Relaxed structures: Al2PAs

In Al2PAs, one As atom in 12 (site 1 of 2) was replaced by Si, Ge or Te. All runs used one cell of 48 atoms, in which the atoms and the lattice relaxed.

Si substituting for As (site 1 of 2) in Al2PAs (C222), 1 in 12, relaxed in r2SCAN:
48
Lattice="2.8018 -8.3449 5.5674 2.8018 8.3449 5.5674 -11.2121 0 0.0024" pbc="T T T"
Al -6.944 -1.361 1.407
Al -1.353 -1.397 1.377
Al -9.876 1.365 1.403
Al -4.252 1.397 1.382
P -5.592 -2.784 2.786
P -0.015 -2.784 2.783
Si -8.41 -0.002 2.786
As -2.804 -0.002 2.785
P -5.595 2.782 2.792
P -0.013 2.782 2.777
Al -7.011 -4.17 4.106
Al -1.414 -4.183 4.104
Al -4.197 4.19 4.111
Al 1.406 4.166 4.099
Al -4.254 -1.397 4.193
Al 1.337 -1.361 4.162
Al -6.943 1.365 4.169
Al -1.355 1.397 4.187
As -5.615 -5.558 5.581
As 0.003 -5.545 5.566
As -8.411 -2.786 5.559
As -2.804 -2.803 5.572
P -5.587 0 5.577
P -0.022 -0.001 5.573
As -8.403 2.787 5.558
As -2.809 2.8 5.571
As -0.002 5.542 5.565
As -5.606 5.559 5.58
Al -6.95 -1.391 6.939
Al 1.35 1.386 6.934
Al -4.211 -4.179 7.038
Al 1.392 -4.155 7.026
Al -1.369 -1.386 6.955
Al -4.25 1.392 6.957
Al -7.006 4.175 7.033
Al -1.392 4.162 7.033
As 2.807 0 8.335
P -5.608 -2.769 8.353
P -0.002 -2.752 8.352
As -2.811 0 8.369
P -5.608 2.768 8.353
P -0.002 2.752 8.352
Al 1.365 -1.386 9.749
Al 4.246 1.392 9.747
Al -4.265 -1.391 9.768
Al -1.354 1.386 9.77
P 0.019 -0.001 11.131
P 5.583 0 11.127

Si substituting for As (site 1 of 2) in Al2PAs (C222), 1 in 12, relaxed in PBEsol:
48
Lattice="2.7993 -8.3321 5.5595 2.7993 8.3321 5.5595 -11.2027 0 0.0027" pbc="T T T"
Al -6.939 -1.357 1.406
Al -1.35 -1.396 1.374
Al -9.868 1.36 1.402
Al -4.251 1.396 1.38
P -5.588 -2.778 2.78
P -0.015 -2.778 2.782
Si -8.403 -0.001 2.782
As -2.801 -0.002 2.781
P -5.59 2.776 2.79
P -0.012 2.776 2.771
Al -7.005 -4.164 4.095
Al -1.413 -4.178 4.093
Al -4.194 4.186 4.1
Al 1.406 4.158 4.088
Al -4.253 -1.396 4.188
Al 1.336 -1.357 4.155
Al -6.937 1.36 4.163
Al -1.352 1.396 4.182
As -8.406 -2.782 5.549
As -8.393 2.784 5.549
As -5.613 -5.548 5.574
As 0.004 -5.534 5.559
As -2.802 -2.802 5.564
P -5.582 0.001 5.568
P -0.023 -0.002 5.564
As -2.807 2.798 5.562
As -0.001 5.53 5.557
As -5.6 5.55 5.575
Al -6.942 -1.389 6.926
Al -1.368 -1.383 6.944
Al -4.247 1.39 6.946
Al 1.348 1.384 6.921
Al -4.209 -4.174 7.033
Al 1.391 -4.146 7.021
Al -7.001 4.169 7.029
Al -1.39 4.154 7.028
P -5.603 -2.761 8.342
P -0.002 -2.743 8.34
As 2.805 0 8.321
P -0.002 2.742 8.34
P -5.603 2.762 8.342
As -2.809 0 8.359
Al 1.364 -1.383 9.737
Al 4.243 1.39 9.734
Al -4.265 -1.389 9.757
Al -1.352 1.384 9.76
P 0.019 -0.002 11.116
P 5.578 0.001 11.112

Ge substituting for As (site 1 of 2) in Al2PAs (C222), 1 in 12, relaxed in r2SCAN:
48
Lattice="2.8027 -8.3475 5.5688 2.8027 8.3475 5.5688 -11.2156 0 0.0024" pbc="T T T"
Al -6.935 -1.369 1.398
Al -1.355 -1.398 1.377
Al -9.89 1.373 1.394
Al -4.252 1.398 1.383
P -5.59 -2.787 2.786
P -0.019 -2.787 2.784
Ge -8.412 -0.002 2.787
As -2.805 -0.002 2.785
P -5.594 2.785 2.792
P -0.015 2.785 2.778
Al -7.014 -4.171 4.105
Al -1.416 -4.186 4.105
Al -4.197 4.192 4.112
Al 1.407 4.167 4.099
Al -4.254 -1.398 4.194
Al 1.326 -1.369 4.172
Al -6.934 1.373 4.179
Al -1.357 1.398 4.188
As -5.617 -5.559 5.581
As 0.003 -5.546 5.567
As -8.414 -2.787 5.56
As -2.805 -2.805 5.574
P -5.585 -0.001 5.58
P -0.026 0 5.577
As -8.405 2.788 5.56
As -2.81 2.801 5.572
As -0.001 5.543 5.565
As -5.608 5.561 5.581
Al -6.952 -1.391 6.94
Al 1.351 1.386 6.936
Al -4.213 -4.18 7.04
Al 1.391 -4.155 7.028
Al -1.372 -1.386 6.959
Al -4.249 1.393 6.96
Al -7.008 4.177 7.037
Al -1.39 4.161 7.034
As 2.809 0 8.335
P -5.61 -2.769 8.355
P -0.002 -2.752 8.354
As -2.813 0 8.373
P -5.61 2.77 8.355
P -0.002 2.751 8.354
Al 1.368 -1.386 9.749
Al 4.246 1.393 9.748
Al -4.267 -1.391 9.771
Al -1.355 1.386 9.772
P 0.023 0 11.131
P 5.581 -0.001 11.128

Ge substituting for As (site 1 of 2) in Al2PAs (C222), 1 in 12, relaxed in PBEsol:
48
Lattice="2.8001 -8.3356 5.5612 2.8001 8.3356 5.5612 -11.2061 0 0.0029" pbc="T T T"
Al -6.928 -1.365 1.396
Al -1.352 -1.397 1.375
Al -9.884 1.369 1.392
Al -4.25 1.397 1.38
P -5.586 -2.781 2.781
P -0.019 -2.781 2.782
Ge -8.405 -0.002 2.783
As -2.802 -0.003 2.782
P -5.589 2.779 2.79
P -0.015 2.779 2.773
Al -7.008 -4.164 4.094
Al -1.416 -4.182 4.095
Al -4.194 4.189 4.101
Al 1.407 4.16 4.088
Al -4.252 -1.397 4.189
Al 1.323 -1.365 4.167
Al -6.927 1.369 4.174
Al -1.354 1.397 4.183
As -5.615 -5.549 5.575
As 0.003 -5.535 5.561
As -8.408 -2.784 5.551
As -2.804 -2.805 5.567
P -5.579 0 5.573
P -0.028 -0.001 5.569
As -8.395 2.787 5.552
As -2.808 2.8 5.564
As 0 5.531 5.558
As -5.602 5.552 5.576
Al -6.944 -1.39 6.928
Al -1.372 -1.384 6.948
Al 1.348 1.384 6.923
Al -4.211 -4.176 7.036
Al 1.389 -4.147 7.023
Al -4.247 1.391 6.95
Al -7.003 4.171 7.033
Al -1.388 4.153 7.03
P -5.605 -2.763 8.344
P -0.002 -2.743 8.343
As 2.807 0 8.321
P -0.002 2.741 8.343
P -5.605 2.763 8.344
As -2.812 0 8.364
Al 1.367 -1.384 9.737
Al 4.242 1.391 9.735
Al -4.267 -1.39 9.761
Al -1.353 1.384 9.763
P 0.024 -0.001 11.116
P 5.575 0 11.113

Te substituting for As (site 1 of 2) in Al2PAs (C222), 1 in 12, relaxed in r2SCAN:
48
Lattice="2.7988 -8.3638 5.5958 2.7988 8.3638 5.5958 -11.1952 0 0" pbc="T T T"
Al -6.811 -1.519 1.254
Al -9.982 1.522 1.259
Al -1.361 -1.395 1.39
Al -4.236 1.391 1.385
P -5.569 -2.794 2.799
P -0.028 -2.794 2.797
Te -8.396 0 2.798
As -2.799 0 2.798
P -5.577 2.794 2.779
P -0.021 2.794 2.816
Al -7.001 -4.182 4.102
Al -1.418 -4.201 4.131
Al -4.18 4.184 4.113
Al 1.404 4.198 4.12
Al -4.236 -1.395 4.206
Al -1.361 1.391 4.211
Al 1.213 -1.519 4.342
Al -6.811 1.522 4.336
As 0.001 -5.559 5.596
As -5.585 -5.538 5.576
As -8.381 -2.824 5.614
As -2.8 -2.805 5.597
P -5.569 -0.011 5.615
P -0.029 0.012 5.621
As -2.8 2.804 5.596
As 2.786 2.825 5.616
As -5.613 5.539 5.577
As 0.002 5.559 5.594
Al -6.941 -1.39 6.988
Al -1.366 -1.397 6.999
Al -4.236 1.399 6.995
Al 1.348 1.388 6.992
Al -4.202 -4.166 7.072
Al 1.381 -4.179 7.078
Al -6.993 4.182 7.089
Al -1.381 4.163 7.06
P -5.598 -2.769 8.394
P 0 -2.763 8.394
As -2.804 0 8.405
As 2.804 0 8.383
P -5.598 2.771 8.394
P 0 2.762 8.394
Al -4.254 -1.39 9.799
Al 1.366 -1.397 9.789
Al -1.348 1.388 9.795
Al 4.236 1.399 9.792
P 0.029 0.012 11.166
P 5.569 -0.011 11.172

Te substituting for As (site 1 of 2) in Al2PAs (C222), 1 in 12, relaxed in PBEsol:
48
Lattice="2.7949 -8.3524 5.5885 2.7949 8.3524 5.5885 -11.1794 0 -0.0001" pbc="T T T"
Al -6.801 -1.518 1.25
Al -9.969 1.521 1.256
Al -1.358 -1.394 1.387
Al -4.231 1.39 1.381
P -5.561 -2.788 2.798
P -0.028 -2.788 2.791
Te -8.385 -0.001 2.794
As -2.795 0.001 2.794
P -5.569 2.788 2.772
P -0.02 2.788 2.816
Al -6.991 -4.179 4.091
Al -1.415 -4.195 4.119
Al -4.175 4.179 4.101
Al 1.401 4.194 4.108
Al -4.231 -1.394 4.202
Al -1.359 1.39 4.207
Al 1.211 -1.518 4.339
Al -6.801 1.521 4.332
As -5.574 -5.526 5.568
As 0.002 -5.547 5.589
As -8.366 -2.826 5.608
As -2.795 -2.804 5.589
P -5.561 -0.014 5.607
P -0.029 0.014 5.614
As -2.797 2.805 5.588
As 2.779 2.826 5.609
As -5.609 5.526 5.569
As 0 5.548 5.588
Al -6.931 -1.387 6.978
Al -1.362 -1.395 6.986
Al -4.232 1.396 6.982
Al 1.345 1.386 6.982
Al -4.196 -4.159 7.069
Al 1.381 -4.173 7.076
Al -6.983 4.174 7.086
Al -1.38 4.158 7.058
P -5.59 -2.761 8.383
P 0 -2.755 8.383
As -2.8 0 8.392
As 2.8 0 8.373
P -5.59 2.761 8.383
P 0 2.755 8.383
Al -4.249 -1.387 9.788
Al 1.362 -1.395 9.779
Al -1.345 1.386 9.784
Al 4.233 1.396 9.784
P 0.029 0.014 11.151
P 5.561 -0.014 11.159
